Relaxed structures: Ni5Al3

The amount of Cu in strained Ni5Al3 was varied, by putting it in place of one Ni atom (next to 6 Al and 7 Ni) in cells of 32, 16 and 8 atoms. In each cell the atoms and the lattice normal to the strained plane relaxed.

Ni5Al3 (Cmmm), under -2% of biaxial strain in the (001) plane ({110} on the underlying tetragonal axes), relaxed in PBEsol (VASP):
{"group": "Cmmm", "cell": {"a": 6.449, "b": 7.241, "c": 3.794}, "sites": [["Al", "2b", 0, 0.5, 0], ["Al", "4j", 0, 0.219, 0.5], ["Ni", "2a", 0, 0, 0], ["Ni", "4e", 0.25, 0.25, 0], ["Ni", "4h", 0.2203, 0.5, 0.5]]}

Cu substituting for Ni (next to 6 Al and 7 Ni) in Ni5Al3 (Cmmm), under -2% of biaxial strain in the (001) plane ({110} on the underlying tetragonal axes), 5% Cu, relaxed in PBEsol (VASP):
{"group": "Fmm2", "cell": {"a": 7.616, "b": 14.483, "c": 12.898}, "sites": [["Al", "8b", 0.25, 0.25, 0.2494], ["Al", "8c", 0, 0.1091, 0.7497], ["Al", "8c", 0, 0.1115, 0.2524], ["Al", "8c", 0, 0.141, 0.5], ["Al", "8c", 0, 0.1422, 0.9987], ["Al", "8d", 0.2475, 0, 0.4983], ["Cu", "4a", 0, 0, 0.1123], ["Ni", "4a", 0, 0, 0.3891], ["Ni", "4a", 0, 0, 0.6097], ["Ni", "4a", 0, 0, 0.8911], ["Ni", "8b", 0.25, 0.25, 0.0005], ["Ni", "8c", 0, 0.2495, 0.1404], ["Ni", "8c", 0, 0.2498, 0.8592], ["Ni", "8d", 0.2489, 0, 0.2505], ["Ni", "16e", 0.2494, 0.1254, 0.8753], ["Ni", "16e", 0.2496, 0.1245, 0.1246]]}

Cu substituting for Ni (next to 6 Al and 7 Ni) in Ni5Al3 (Cmmm), under -2% of biaxial strain in the (001) plane ({110} on the underlying tetragonal axes), 10% Cu, relaxed in PBEsol (VASP):
16
Lattice="0.5593 -4.816 3.8205 -0.5593 4.816 3.8205 -4.8484 0 3.8205" pbc="T T T"
Al -1.173 1.095 1.91
Ni 0.267 -2.4 3.805
Ni -4.838 0.011 3.838
Ni -2.415 -0.011 3.805
Ni -0.292 2.416 3.836
Ni -3.095 -3.475 5.731
Ni -1.211 -1.359 5.731
Al -3.625 -1.039 5.731
Al -1.182 1.017 5.731
Ni -3.63 1.368 5.731
Cu -1.747 3.482 5.731
Al -2.166 -2.432 7.625
Ni -4.838 0.011 7.624
Ni -2.415 -0.011 7.656
Al -2.725 2.384 7.657
Al -3.702 -1.057 9.551

Cu substituting for Ni (next to 6 Al and 7 Ni) in Ni5Al3 (Cmmm), under -2% of biaxial strain in the (001) plane ({110} on the underlying tetragonal axes), 20% Cu, relaxed in PBEsol (VASP):
8
Lattice="0 0 -3.8429 -0.5593 4.816 0 4.8484 0 0" pbc="T T T"
Al 3.676 1.06 -1.921
Ni 1.21 1.359 -1.921
Cu 3.092 3.472 -1.921
Al 0.629 3.774 -1.921
Ni 0.025 0.028 0
Al 2.098 2.355 0
Ni 4.539 2.427 0
Ni 1.887 4.789 0
